Computed properties of SrZrO2Br2 (P4mm)

This crystal was derived from CaZrO2Cl2 (P4mm; itself made from LaOI by substitution) by replacing Ca by Cd, then replacing Cl by Br, then replacing Cd by Sr.

Method
The geometry is from PBE+D3(BJ) (420 eV cutoff) under symmetry constraints.

Computing times, on virtual CPUs of a shared Intel Xeon (Granite Rapids) server
Method | k-points | One run
PBE+D3(BJ) | 7×7×3 | 10 s on 1 CPU
One run is the wall time to compute the 6-atom cell from scratch, at fixed geometry with those k-points, plus any analysis of its bands, orbitals and charges, which differs between methods.

A machine-learned potential finds that this structure, once disturbed, distorts and gains at least 54 meV per atom. The formation energy's elemental references include the Br2 molecule.

Structure
The crystal is tetragonal (P4mm). Its primitive cell in POSCAR format:
SrZrO2Br2
1.0
3.7683 0 0
0 3.7683 0
0 0 8.5356
O Br Sr Zr
2 2 1 1
Direct
0 0.5 0.9743
0.5 0 0.9743
0.5 0.5 0.6671
0 0 0.3438
0.5 0.5 0.1648
0 0 0.8757

Sr has 4 Br at 3.07 and 4 O at 2.49 Å; Zr has 4 Br at 3.20 and 4 O at 2.06 Å.

Properties
Property | PBE+D3(BJ)
Band gap (eV) | 2.16
Formation energy (eV/atom) | −2.712
Volume per atom (Å³) | 20.20
Harmonic-mean electron mass (m_e) | 0.941
Highest TO phonon at Γ (cm⁻¹) | 521

In PBE+D3(BJ) the gap is direct; the valence edge is mainly O p; the conduction edge is mainly Zr d.

Stability
At 0 K, PBE+D3(BJ) finds it unstable, with imaginary vibration at the zone centre (down to 53i cm⁻¹).